Computed properties of MnB2GeO6 (R-3)

The starting structure is a calculated one from the Open Quantum Materials Database.

Method
We optimised the atoms and lattice with plane-wave r2SCAN in our DFT code, keeping the symmetry. We then ran PBEsol+U (VASP; U = 4.5 eV on Mn d) on the result. For comparison we relaxed it with the hybrid HSE06 (our DFT code) and PBEsol (our DFT code).

Computing times, on virtual CPUs of a shared AMD EPYC server
Method | k-points | One run
r2SCAN (our DFT code) | 7×7×7 | 68 s on 1 CPU
r2SCAN (GPAW) | 7×7×7 | not given
PBEsol (our DFT code) | 7×7×7 | 53 s on 1 CPU
PBEsol+U (VASP) | 7×7×7 | not given
r2SCAN+rVV10 (our DFT code) | 7×7×7 | 48 s on 1 CPU
mTASK (VASP) | 7×7×7 | not given
HSE06 (our DFT code) | 4×4×4 | 76 s on 1 CPU
HISS (our DFT code) | 4×4×4 | 90 s on 1 CPU
One run is the wall time to compute the 10-atom cell from scratch, at fixed geometry with those k-points, plus any analysis of its bands, orbitals and charges, which differs between methods. Semilocal runs correct the energies, forces and stresses of HSE06 (our DFT code) and HISS (our DFT code) for a coarse k-mesh, and a single run's time leaves them out.

The formation energy's elemental references include antiferromagnetic fcc Mn. The HSE06 k-mesh is coarse, which can put its gap about 0.1 eV off. The spins were started parallel.

Structure
The crystal is trigonal (R-3). Its primitive cell in extended XYZ format, in Å:
10
Lattice="2.3147 1.3364 4.9357 -2.3147 1.3364 4.9357 0 -2.6728 4.9357" pbc="T T T"
B 0 0 11.268
B 0 0 3.539
O -0.577 1.424 6.293
O 0.577 -1.424 8.514
O 1.521 -0.212 6.293
O -1.521 0.212 8.514
O -0.945 -1.211 6.293
O 0.945 1.211 8.514
Mn 0 0 0
Ge 0 0 7.404

Mn has 6 O at 2.21 Å; Ge has 6 O at 1.90 Å; B has 3 O at 1.38 Å.

Properties
Property | r2SCAN | HSE06 | PBEsol | PBEsol+U
Band gap (eV) | 3.16 | 4.96 | 2.04 | 3.56
Formation energy (eV/atom) | −2.253 | −2.179 | −2.016 | n/a
Spin moment per atom (μB) | 0.50 | 0.50 | 0.50 | 0.50
Volume per atom (Å³) | 9.16 | 9.19 | 9.13 | n/a
Bulk modulus (GPa) | n/a | n/a | 163 | n/a
Harmonic-mean electron mass (m_e) | 0.639 | 0.627 | 0.674 | n/a

In r2SCAN the valence edge is mainly Mn d. The hybrid HISS in our DFT code disagrees on the band gap, giving 6.34 eV.

Stability
At 0 K, PBEsol finds no imaginary vibration at the zone centre.